Relaxed structures: Pb4GeSeTe4

In Pb4GeSeTe4, every Pb atom was replaced by Sr, Sn or Ba. Each began in the structure of Pb4GeSeTe4, and the atoms and the lattice relaxed within its symmetry.

Sn4GeSeTe4 (R3m), held on the lattice of Pb4GeSeTe4, relaxed in PBEsol (VASP):
{"group": "R3m", "cell": {"a": 4.419, "c": 54.686}, "sites": [["Ge", "3a", 0, 0, 0.001], ["Se", "3a", 0, 0, 0.6997], ["Sn", "3a", 0, 0, 0.1986], ["Sn", "3a", 0, 0, 0.392], ["Sn", "3a", 0, 0, 0.6019], ["Sn", "3a", 0, 0, 0.7953], ["Te", "3a", 0, 0, 0.098], ["Te", "3a", 0, 0, 0.308], ["Te", "3a", 0, 0, 0.5012], ["Te", "3a", 0, 0, 0.9044]]}
